Computed properties of In5NP2As2 (R3m)

In5NP2As2 was built from Ga5NP2As2 (R3m; itself made from GaAs by substitution) by replacing Ga by In.

The geometry is from PBE (VASP, 520 eV cutoff) under symmetry constraints. Values from the machine-learned potential PET-OMAD-S follow a separate relaxation.

Computing times, on virtual CPUs of a shared server
Method | k-points | One run
PBE (VASP) | 6×6×6 | 3.8 min on 2 CPUs
PET-OMAD-S | n/a | under 1 s on 1 CPU
One run is the wall time to compute the 10-atom cell from scratch, at fixed geometry with those k-points, plus any analysis of its bands, orbitals and charges, which differs between methods.

The formation energy's elemental references include orthorhombic P.

Property | PBE | PET-OMAD-S
Formation energy (eV/atom) | −0.045 | −0.039
Volume per atom (Å³) | 25.49 | 24.39
Bulk modulus (GPa) | n/a | 65

It has no band gap in PBE. mBJ in the program VASP has no result, as it failed a test of convergence.

At 0 K, PET-OMAD-S finds no imaginary vibration in a supercell of 40 atoms.

data_In5NP2As2
_symmetry_space_group_name_H-M 'R3m'
_symmetry_Int_Tables_number 160
_cell_length_a 4.157
_cell_length_b 4.157
_cell_length_c 51.095
_cell_angle_alpha 90
_cell_angle_beta 90
_cell_angle_gamma 120
loop_
_atom_site_label
_atom_site_fract_x
_atom_site_fract_y
_atom_site_fract_z
N1 0 0 0.0507
P1 0 0 0.445
P2 0 0 0.2513
In1 0 0 0.008
In2 0 0 0.3944
In3 0 0 0.7956
In4 0 0 0.201
In5 0 0 0.6022
As1 0 0 0.8477
As2 0 0 0.6541